Crystal record: RbGaMnO4 (Imm2)

The starting structure is that of CsAlTiO4 (Imm2), with Ti replaced by Mn, Cs replaced by Rb, and Al replaced by Ga.

Method
VASP relaxed the atoms and the lattice in PBE+U, with PBE PAW potentials (O, Mn_pv, Ga_d, Rb_sv), a 520 eV cutoff, Gaussian smearing of 0.05 eV, U = 3.9 eV on Mn d and 5×5×5 k-points along the computed cell's own vectors. r2SCAN was run once at that geometry, with no U, from the same starting spins. The spins are collinear and spin–orbit coupling is left out, so no moment has an orbital part. An atom's moment is the part within a sphere round it, so the atoms' moments needn't add up to the cell's. In a test, such moments on V to Ni lay typically 0.2 to 0.4 μB from measured ordered moments. In a test, a search of spin orders like the one below ended with antiparallel spins for three in four known antiferromagnets, and with parallel ones for seven in eight ferromagnets.

Computing times, on virtual CPUs of a shared server
Method | k-points | Work | Runs | Total CPU time
PBE+U (VASP) | 5×5×5 | 1 cell of 14 atoms, relaxed | 12 | 6.4 h
r2SCAN (VASP) | 5×5×5 | 1 cell of 14 atoms, fixed geometry | 1 | 41 min
A total includes any relaxation, mostly from another method's geometry, and further runs for band edges, spin states, other properties or references, whose cells and meshes can differ.

A machine-learned potential finds that the relaxed structure, once disturbed, distorts and gains about 18 meV per atom or more. In a metal, r2SCAN tends to overstate moments. The PBE+U formation energy is against the pure elements, each relaxed by the same method but with no U on Mn. It includes the fitted corrections of Wang et al. (2021) that the Materials Project uses: −0.687 eV for each O and −1.668 eV for each Mn. In a test on known compounds, such values lay typically 0.05 eV per atom from measured enthalpies, and over 0.18 in one case of ten. It doesn't show whether the crystal is stable against other compounds.

Structure
The crystal is orthorhombic, Imm2 (No. 44), with a = 5.625 Å, b = 8.991 Å, c = 10.197 Å. These and the sites are of the conventional cell, and the computed one has 14 atoms.

Element | Site | Position | Spin moment in PBE+U (μB) | Spin moment in r2SCAN (μB)
O | 8e | 0.2519, 0.2199, 0.2403 | −0.05 | 0.01
O | 4d | 0, 0.1881, 0.4866 | −0.06 | 0.01
O | 2b | 0, 1/2, 0.3873 | 0.00 | 0.01
O | 2a | 0, 0, 0.7139 | −0.16 | −0.06
Mn | 4d | 0, 0.1918, 0.6612 | 3.13 | 2.83
Ga | 4d | 0, 0.3057, 0.3347 | 0.03 | 0.03
Rb | 2b | 1/2, 0, 0.4090 | 0.00 | 0.00
Rb | 2a | 0, 0, 0.0634 | 0.00 | 0.00

Results
Net spin moment of the 14-atom cell: PBE+U gives 6.00 μB, r2SCAN gives 6.00 μB
Formation energy: PBE+U gives −1.892 eV/atom
Volume: PBE+U gives 18.42 Å³ per atom

In PBE+U the state given has parallel spins, and no gap or one of under 0.1 eV. Its spins started with sizes of 5 μB on Mn. The crystal was first relaxed from a start with parallel spins, and two other patterns of signs were then tried at that geometry. The first state is the one given. The nearest other had antiparallel spins that cancel, and lay 48 meV per atom of Mn above it. An order that wasn't tried may lie lower. The relaxation kept the symmetry of the atoms and their starting spins. Any distortions of under 0.02 Å were then averaged out.